Relaxed structures: La4Ni3O8

Biaxial strain was applied to La4Ni3O8 in the (001) plane. Positive strain is tensile. The atoms and the rest of the lattice relaxed, so that the only stress is the imposed one.

La4Ni3O8 (I4/mmm), -1% biaxial strain in the (001) plane, spin-polarized, relaxed in PBE (VASP):
{"group": "I4/mmm", "cell": {"a": 3.926, "c": 26.504}, "sites": [["La", "4e", 0, 0, 0.2991], ["La", "4e", 0, 0, 0.434], ["Ni", "2a", 0, 0, 0], ["Ni", "4e", 0, 0, 0.1232], ["O", "4c", 0, 0.5, 0], ["O", "4d", 0, 0.5, 0.25], ["O", "8g", 0, 0.5, 0.126]]}

La4Ni3O8 (I4/mmm), +1% biaxial strain in the (001) plane, spin-polarized, relaxed in PBE (VASP):
{"group": "I4/mmm", "cell": {"a": 4.005, "c": 26.186}, "sites": [["La", "4e", 0, 0, 0.2985], ["La", "4e", 0, 0, 0.4339], ["Ni", "2a", 0, 0, 0], ["Ni", "4e", 0, 0, 0.1231], ["O", "4c", 0, 0.5, 0], ["O", "4d", 0, 0.5, 0.25], ["O", "8g", 0, 0.5, 0.1258]]}

La4Ni3O8 (I4/mmm), +2% biaxial strain in the (001) plane, spin-polarized, relaxed in PBE (VASP):
{"group": "I4/mmm", "cell": {"a": 4.045, "c": 26.036}, "sites": [["La", "4e", 0, 0, 0.2982], ["La", "4e", 0, 0, 0.4338], ["Ni", "2a", 0, 0, 0], ["Ni", "4e", 0, 0, 0.1229], ["O", "4c", 0, 0.5, 0], ["O", "4d", 0, 0.5, 0.25], ["O", "8g", 0, 0.5, 0.1256]]}

La4Ni3O8 (I4/mmm), +2% biaxial strain in the (001) plane, other dimensions held, spin-polarized, relaxed in PBE (VASP):
{"group": "I4/mmm", "cell": {"a": 4.045, "c": 26.342}, "sites": [["La", "4e", 0, 0, 0.2981], ["La", "4e", 0, 0, 0.4338], ["Ni", "2a", 0, 0, 0], ["Ni", "4e", 0, 0, 0.123], ["O", "4c", 0, 0.5, 0], ["O", "4d", 0, 0.5, 0.25], ["O", "8g", 0, 0.5, 0.1254]]}
